Crystal record: Mg2Co3CuO6 (Pm)

Mg2Co3CuO6 was derived from MgCu2O3 (Pmmn) by replacing 75% of the Cu by Co in an ordered pattern.

How was it computed?
Our DFT code relaxed the cell in r2SCAN, with our DFT code's soft PAW datasets, plane waves to 500 eV, Gaussian smearing of 0.1 eV. A copy was also relaxed with PBEsol (our DFT code).

Computing times, on virtual CPUs of a shared AMD EPYC server
Method | k-points | One run
r2SCAN (our DFT code) | 8×4×11 | 5.5 min on 4 CPUs
r2SCAN (VASP) | 8×4×11 | not given
PBEsol (our DFT code) | 8×4×11 | 3.9 min on 2 CPUs
HSE06 (VASP) | 5×2×6 | not given
One run is the wall time to compute the 12-atom cell from scratch, at fixed geometry with those k-points, plus any analysis of its bands, orbitals and charges, which differs between methods.

r2SCAN tends to overstate a metal's moments. r2SCAN often misses the gap of magnetic compounds like this one. Bulk Mg2Co3CuO6 was computed with parallel spins. At its relaxed geometry under PBEsol, the lower of two antiparallel starts ends about 70 meV per magnetic atom lower, so the moment, gap and stability given are not the ground state's.

What does the calculation predict?
Property | r2SCAN | PBEsol
Formation energy (eV/atom) | −1.607 | −1.267
Spin moment per atom (μB) | 0.83 | 0.69
Volume per atom (Å³) | 9.51 | 9.21

It has no band gap in r2SCAN, and the states at the Fermi level are mainly Co d. The hybrid HSE06 in our DFT code has no result, as its electronic state failed the program's own checks. PBEsol+DMFT in the program w2dynamics has no result, as it moved more charge than its fixed density allows.

What is known of its stability?
At 0 K, the machine-learned potential PET-OMat-S finds no imaginary vibration in a supercell of 48 atoms.

Where are the atoms?
The crystal is monoclinic (Pm). Its primitive cell in extended XYZ format, in Å:
12
Lattice="4.1743 0 0 0 9.0771 0.2081 0 0.0726 3.0133" pbc="T T T"
O 0 4.583 2.253
O 2.087 0.085 1.001
O 0 7.643 2.486
O 2.087 5.979 0.7
O 0 1.527 2.356
O 2.087 3.088 0.772
Mg 0 9.087 1.034
Mg 2.087 4.6 2.264
Co 0 3.013 0.814
Co 2.087 1.599 2.348
Co 0 6.088 0.853
Cu 2.087 7.606 2.447